Crystal record: Sr2AuCuAs2 (P-6m2)

Sr2AuCuAs2 was built from Sr2PdCuAs2 (P-6m2) by replacing Pd by Au.

We optimised the atoms and lattice with plane-wave r2SCAN in our DFT code, keeping the symmetry. For comparison we relaxed it with the hybrid HSE06 (our DFT code), PBEsol (our DFT code) and the machine-learned potential PET-MAD-S 1.6.

Computing times, on virtual CPUs of a shared AMD EPYC server
Method | k-points | One run
r2SCAN (our DFT code) | 11×11×5 | 68 s on 1 CPU
PBEsol (our DFT code) | 11×11×5 | 47 s on 1 CPU
TM (VASP) | 11×11×5 | not given
SCAN (GPAW) | 11×11×5 | not given
HSE06 (our DFT code) | 10×10×5 | 52 s on 8 CPUs
PET-MAD-S 1.6 | n/a | under 1 s on 1 CPU
One run is the wall time to compute the 6-atom cell from scratch, at fixed geometry with those k-points, plus any analysis of its bands, orbitals and charges, which differs between methods.

Property | r2SCAN | HSE06 | PBEsol | PET-MAD-S 1.6
Formation energy (eV/atom) | −0.990 | −0.964 | −0.854 | −0.988
Volume per atom (Å³) | 23.69 | 23.83 | 23.00 | 23.62
Bulk modulus (GPa) | n/a | 60 | 63 | 59
Shear modulus (GPa) | n/a | 39 | 37 | 39
Debye temperature from elasticity (K) | n/a | 273 | 266 | 273
Highest TO phonon at Γ (cm⁻¹) | n/a | 177 | 192 | 181

It has no band gap in r2SCAN. It has none in HSE06 either. Local-orbital BLYP in the program SIESTA disagrees on the volume per atom, giving 25.56 Å³.

At 0 K, PBEsol finds no imaginary vibration at the zone centre.

The crystal is hexagonal (P-6m2). Its primitive cell in fractional coordinates:
a, b, c = 4.388, 4.388, 8.527 Å; α, β, γ = 90°, 90°, 120°
Cu 0.6667 0.3333 0.5
As 0.3333 0.6667 0.5
As 0.6667 0.3333 0
Sr 0 0 0.2527
Sr 0 0 0.7473
Au 0.3333 0.6667 0